Relaxed structures: Y3Zn

In Y3Zn, every Zn atom was replaced by Cu, Ga or In. Each began in the structure of Y3Zn, and the atoms and the lattice relaxed within its symmetry.

Y3Zn (P4/mmm), relaxed in LDA (Quantum ESPRESSO):
{"group": "P4/mmm", "cell": {"a": 3.469, "c": 8.411}, "sites": [["Y", "1a", 0, 0, 0], ["Y", "2h", 0.5, 0.5, 0.2951], ["Zn", "1b", 0, 0, 0.5]]}

Y3Zn (P4/mmm), relaxed in rMS-RPBEl (VASP):
{"group": "P4/mmm", "cell": {"a": 3.6, "c": 8.82}, "sites": [["Y", "1a", 0, 0, 0], ["Y", "2h", 0.5, 0.5, 0.2998], ["Zn", "1b", 0, 0, 0.5]]}

Y3Zn (P4/mmm), relaxed in MS2 (GPAW):
{"group": "P4/mmm", "cell": {"a": 3.559, "c": 8.754}, "sites": [["Y", "1a", 0, 0, 0], ["Y", "2h", 0.5, 0.5, 0.3003], ["Zn", "1b", 0, 0, 0.5]]}

Y3Cu (P4/mmm), relaxed in LDA (Quantum ESPRESSO):
{"group": "P4/mmm", "cell": {"a": 3.413, "c": 8.419}, "sites": [["Cu", "1b", 0, 0, 0.5], ["Y", "1a", 0, 0, 0], ["Y", "2h", 0.5, 0.5, 0.3036]]}

Y3Cu (P4/mmm), relaxed in rMS-RPBEl (VASP):
{"group": "P4/mmm", "cell": {"a": 3.517, "c": 8.908}, "sites": [["Cu", "1b", 0, 0, 0.5], ["Y", "1a", 0, 0, 0], ["Y", "2h", 0.5, 0.5, 0.3076]]}

Y3Cu (P4/mmm), relaxed in MS2 (GPAW):
{"group": "P4/mmm", "cell": {"a": 3.49, "c": 8.816}, "sites": [["Cu", "1b", 0, 0, 0.5], ["Y", "1a", 0, 0, 0], ["Y", "2h", 0.5, 0.5, 0.3078]]}

Y3Ga (P4/mmm), relaxed in r2SCAN (our DFT code):
{"group": "P4/mmm", "cell": {"a": 3.531, "c": 9.108}, "sites": [["Ga", "1b", 0, 0, 0.5], ["Y", "1a", 0, 0, 0], ["Y", "2h", 0.5, 0.5, 0.2996]]}

Y3Ga (P4/mmm), relaxed in PBEsol (our DFT code):
{"group": "P4/mmm", "cell": {"a": 3.485, "c": 8.809}, "sites": [["Ga", "1b", 0, 0, 0.5], ["Y", "1a", 0, 0, 0], ["Y", "2h", 0.5, 0.5, 0.294]]}

Y3Ga (P4/mmm), relaxed in LDA (Quantum ESPRESSO):
{"group": "P4/mmm", "cell": {"a": 3.437, "c": 8.678}, "sites": [["Ga", "1b", 0, 0, 0.5], ["Y", "1a", 0, 0, 0], ["Y", "2h", 0.5, 0.5, 0.2927]]}

Y3Ga (P4/mmm), relaxed in rMS-RPBEl (VASP):
{"group": "P4/mmm", "cell": {"a": 3.564, "c": 9.062}, "sites": [["Ga", "1b", 0, 0, 0.5], ["Y", "1a", 0, 0, 0], ["Y", "2h", 0.5, 0.5, 0.2982]]}

Y3Ga (P4/mmm), relaxed in MS2 (GPAW):
{"group": "P4/mmm", "cell": {"a": 3.534, "c": 8.937}, "sites": [["Ga", "1b", 0, 0, 0.5], ["Y", "1a", 0, 0, 0], ["Y", "2h", 0.5, 0.5, 0.2974]]}

Y3In (P4/mmm), relaxed in PBEsol (our DFT code):
{"group": "P4/mmm", "cell": {"a": 3.54, "c": 9.137}, "sites": [["In", "1b", 0, 0, 0.5], ["Y", "1a", 0, 0, 0], ["Y", "2h", 0.5, 0.5, 0.2756]]}

Y3In (P4/mmm), relaxed in LDA (Quantum ESPRESSO):
{"group": "P4/mmm", "cell": {"a": 3.492, "c": 8.998}, "sites": [["In", "1b", 0, 0, 0.5], ["Y", "1a", 0, 0, 0], ["Y", "2h", 0.5, 0.5, 0.2747]]}

Y3In (P4/mmm), relaxed in rMS-RPBEl (VASP):
{"group": "P4/mmm", "cell": {"a": 3.64, "c": 9.267}, "sites": [["In", "1b", 0, 0, 0.5], ["Y", "1a", 0, 0, 0], ["Y", "2h", 0.5, 0.5, 0.2796]]}

Y3In (P4/mmm), relaxed in MS2 (GPAW):
{"group": "P4/mmm", "cell": {"a": 3.603, "c": 9.169}, "sites": [["In", "1b", 0, 0, 0.5], ["Y", "1a", 0, 0, 0], ["Y", "2h", 0.5, 0.5, 0.2795]]}
